Magnetic moments of CsCoF3 (C2)

The starting structure is Materials Project mp-556943.

VASP relaxed the atoms and the lattice in PBE+U, with PBE PAW potentials (F, Co, Cs_sv), a 520 eV cutoff, Gaussian smearing of 0.05 eV, U = 3.32 eV on Co d and 4×4×4 k-points along the computed cell's own vectors. r2SCAN was run once at that geometry, with no U, from the same starting spins. The spins are collinear and spin–orbit coupling is left out, so no moment has an orbital part. An atom's moment is the part within a sphere round it, so the atoms' moments needn't add up to the cell's. In a test, such moments on V to Ni lay typically 0.2 to 0.4 μB from measured ordered moments. In a test, a search of spin orders like the one below ended with antiparallel spins for three in four known antiferromagnets, and with parallel ones for seven in eight ferromagnets.

Computing times, on virtual CPUs of a shared Intel Xeon server
Method | k-points | Work | Runs | Total CPU time
PBE+U (VASP) | 4×4×4 | 1 cell of 15 atoms, relaxed | 10 | 12 h
r2SCAN (VASP) | 4×4×4 | 1 cell of 15 atoms, fixed geometry | 1 | 19 h
A total includes any relaxation, mostly from another method's geometry, and further runs for band edges, spin states, other properties or references, whose cells and meshes can differ.

The relaxed crystal lies within 0.1 Å of the higher symmetry R-3m. In a test of crystals so near a higher symmetry, about one in twenty had stopped over 1 meV per atom short of its minimum. The PBE+U formation energy is against the pure elements, each relaxed by the same method but with no U on Co. It includes the fitted corrections of Wang et al. (2021) that the Materials Project uses: −0.462 eV for each F and −1.638 eV for each Co. In a test on known compounds, such values lay typically 0.05 eV per atom from measured enthalpies, and over 0.18 in one case of ten. It doesn't show whether the crystal is stable against other compounds.

The crystal is monoclinic (C2). Its 15-atom cell in extended XYZ format, in Å:
15
Lattice="5.449 -3.1425 -0.0071 5.452 3.1477 -0.0139 -3.6094 -0.01 7.6425" pbc="T T T"
F 4.412 1.345 2.435
F 2.877 -1.357 5.152
F -0.868 -1.57 7.607
F 2.091 -0.007 2.447
F 2.866 1.331 5.164
F 5.476 -0.001 -0.007
F 4.413 -1.36 2.429
F 5.208 -0.023 5.152
F -0.87 1.563 7.621
Co 3.652 -0.02 6.56
Co 3.631 -0.007 1.032
Co 3.648 -0.01 3.796
Cs 7.279 -0.008 2.695
Cs 0.017 -0.012 4.897
Cs 1.832 3.123 7.614

Spin moments in μB, in the same order of atoms:
PBE+U: 0.06 0.06 0.04 0.06 0.06 0.04 0.06 0.06 0.04 2.80 2.80 2.77 0.00 0.00 0.00
r2SCAN: 0.07 0.08 0.06 0.08 0.07 0.06 0.07 0.07 0.06 2.78 2.78 2.73 0.00 0.00 0.00

Net spin moment of the 15-atom cell: PBE+U gives 9.00 μB, r2SCAN gives 9.00 μB
Formation energy: PBE+U gives −2.636 eV/atom
Volume: PBE+U gives 17.45 Å³ per atom

In PBE+U the state given has parallel spins, and a gap at the computed k-points. Its spins started with sizes of 4 μB on Co. The crystal was first relaxed from a start with parallel spins, and two other patterns of signs were then tried at that geometry. The first state was taken further. The nearest other had antiparallel spins that don't cancel, with a net moment of 3.05 μB for this cell, and lay 28 meV per atom of Co above it. An order that wasn't tried may lie lower. While the symmetry was kept, the lowest of these states had partly filled d levels and no gap. So it was relaxed again with no symmetry, which lets the d orbitals fill otherwise. That lowered it by 107 meV per atom, and gave the structure and values here. The orders weren't compared again. Any distortions of under 0.02 Å were then averaged out. The crystal started in the space group C2/m and ended in C2. That change may belong to this one state at 0 K, and need not be seen in a sample.